Relaxed structures: TiCo3Al2

In TiCo3Al2, a fraction x of the Ti atoms was replaced by Zr. Every composition used one cell of 12 atoms with 2 of these sites, and the atoms and the lattice relaxed.

ZrTiCo6Al4 (I4/mmm), spin-polarized, relaxed in PBEsol:
{"group": "I4/mmm", "cell": {"a": 4.17, "c": 16.983}, "sites": [["Al", "4e", 0, 0, 0.1717], ["Al", "4e", 0, 0, 0.331], ["Co", "4d", 0, 0.5, 0.25], ["Co", "8g", 0, 0.5, 0.0869], ["Ti", "2b", 0, 0, 0.5], ["Zr", "2a", 0, 0, 0]]}

ZrCo3Al2 (P4/mmm), relaxed in r2SCAN:
{"group": "P4/mmm", "cell": {"a": 2.861, "c": 9.346}, "sites": [["Al", "2g", 0, 0, 0.3462], ["Co", "1d", 0.5, 0.5, 0.5], ["Co", "2h", 0.5, 0.5, 0.1979], ["Zr", "1a", 0, 0, 0]]}

ZrCo3Al2 (P4/mmm), relaxed in HSE06:
{"group": "P4/mmm", "cell": {"a": 2.847, "c": 9.331}, "sites": [["Al", "2g", 0, 0, 0.346], ["Co", "1d", 0.5, 0.5, 0.5], ["Co", "2h", 0.5, 0.5, 0.1987], ["Zr", "1a", 0, 0, 0]]}
